Relaxed structures: ScInGa2O6

Biaxial strain was applied to ScInGa2O6 in the (0001) plane. Positive strain is tensile. Indices refer to the conventional cell of the ordered crystal (R3). The atoms and the rest of the lattice relaxed, so that the only stress is the imposed one.

ScInGa2O6 (R3), -0.5% biaxial strain in the (0001) plane, relaxed in LDA (VASP):
{"group": "R3", "cell": {"a": 5.149, "c": 13.698}, "sites": [["Ga", "3a", 0, 0, 0.145], ["Ga", "3a", 0, 0, 0.6472], ["In", "3a", 0, 0, 0.8629], ["O", "9b", 0.0173, 0.6387, 0.4132], ["O", "9b", 0.0223, 0.3916, 0.9151], ["Sc", "3a", 0, 0, 0.3599]]}

ScInGa2O6 (R3), -1% biaxial strain in the (0001) plane, relaxed in LDA (VASP):
{"group": "R3", "cell": {"a": 5.123, "c": 13.766}, "sites": [["Ga", "3a", 0, 0, 0.3525], ["Ga", "3a", 0, 0, 0.8546], ["In", "3a", 0, 0, 0.1375], ["O", "9b", 0.0452, 0.6947, 0.9201], ["O", "9b", 0.0584, 0.3554, 0.4182], ["Sc", "3a", 0, 0, 0.6405]]}

ScInGa2O6 (R3), -1.5% biaxial strain in the (0001) plane, relaxed in LDA (VASP):
{"group": "R3", "cell": {"a": 5.097, "c": 13.833}, "sites": [["Ga", "3a", 0, 0, 0.3521], ["Ga", "3a", 0, 0, 0.8541], ["In", "3a", 0, 0, 0.1379], ["O", "9b", 0.045, 0.6947, 0.9201], ["O", "9b", 0.0584, 0.3551, 0.4182], ["Sc", "3a", 0, 0, 0.6409]]}

ScInGa2O6 (R3), -1.5% biaxial strain in the (0001) plane, other dimensions held, relaxed in LDA (VASP):
{"group": "R3", "cell": {"a": 5.097, "c": 13.632}, "sites": [["Ga", "3a", 0, 0, 0.3523], ["Ga", "3a", 0, 0, 0.8544], ["In", "3a", 0, 0, 0.1365], ["O", "9b", 0.0462, 0.6958, 0.9205], ["O", "9b", 0.0594, 0.3552, 0.4186], ["Sc", "3a", 0, 0, 0.6396]]}
